Li4NiTeO6 (C2)

The starting structure is that of Li4CoTeO6 (C2), with Co replaced by Ni.

Method
VASP relaxed the atoms and the lattice in PBE+U, with PBE PAW potentials (Li_sv, O, Ni_pv, Te), a 520 eV cutoff, Gaussian smearing of 0.05 eV, U = 6.2 eV on Ni d and 5×5×5 k-points along the computed cell's own vectors. r2SCAN was run once at that geometry, with no U, from the same starting spins. The spins are collinear and spin–orbit coupling is left out, so no moment has an orbital part. An atom's moment is the part within a sphere round it, so the atoms' moments needn't add up to the cell's. In a test, such moments on V to Ni lay typically 0.2 to 0.4 μB from measured ordered moments. In a test, a search of spin orders like the one below ended with antiparallel spins for three in four known antiferromagnets, and with parallel ones for seven in eight ferromagnets.

Computing times, on virtual CPUs of a shared server
Method | k-points | Work | Runs | Total CPU time
PBE+U (VASP) | 5×5×5 | 1 cell of 12 atoms, relaxed | 6 | 89 min
r2SCAN (VASP) | 5×5×5 | 1 cell of 12 atoms, fixed geometry | 1 | 13 min
A total includes any relaxation, mostly from another method's geometry, and further runs for band edges, spin states, other properties or references, whose cells and meshes can differ.

The PBE+U formation energy is against the pure elements, each relaxed by the same method but with no U on Ni. It includes the fitted corrections of Wang et al. (2021) that the Materials Project uses: −0.687 eV for each O and −2.541 eV for each Ni. In a test on known compounds, such values lay typically 0.05 eV per atom from measured enthalpies, and over 0.18 in one case of ten. It doesn't show whether the crystal is stable against other compounds.

Structure
The crystal is monoclinic, C2 (No. 5), with a = 5.203 Å, b = 8.965 Å, c = 5.179 Å, β = 110.1°. These and the sites are of the conventional cell, and the computed one has 12 atoms.

Element | Site | Position | Spin moment in PBE+U (μB) | Spin moment in r2SCAN (μB)
Li | 2b | 0, 0.8295, 1/2 | 0.00 | 0.00
Li | 2b | 0, 0.1676, 1/2 | 0.00 | 0.00
Li | 2b | 0, 0.5030, 1/2 | 0.00 | 0.00
Li | 2a | 0, 0.6660, 0 | 0.00 | 0.00
O | 4c | 0.2383, 0.8472, 0.2340 | 0.03 | 0.05
O | 4c | 0.2264, 0.1565, 0.2352 | 0.03 | 0.05
O | 4c | 0.2682, 0.4967, 0.2263 | 0.03 | 0.05
Ni | 2a | 0, 0.3335, 0 | 1.77 | 1.66
Te | 2a | 0, 0.9997, 0 | 0.00 | −0.01

Results
Net spin moment of the 12-atom cell: PBE+U gives 2.00 μB, r2SCAN gives 2.00 μB
Formation energy: PBE+U gives −2.006 eV/atom
Volume: PBE+U gives 9.45 Å³ per atom

In PBE+U the state given has parallel spins, and a gap at the computed k-points. Its spins started with sizes of 3 μB on Ni. The crystal was first relaxed from a start with parallel spins, and two other patterns of signs were then tried at that geometry. The first state is the one given. The nearest other had antiparallel spins that cancel, and lay within 1 meV per atom of Ni of it, above or below. So small a difference leaves the true order open. The relaxation kept the symmetry of the atoms and their starting spins. Any distortions of under 0.02 Å were then averaged out.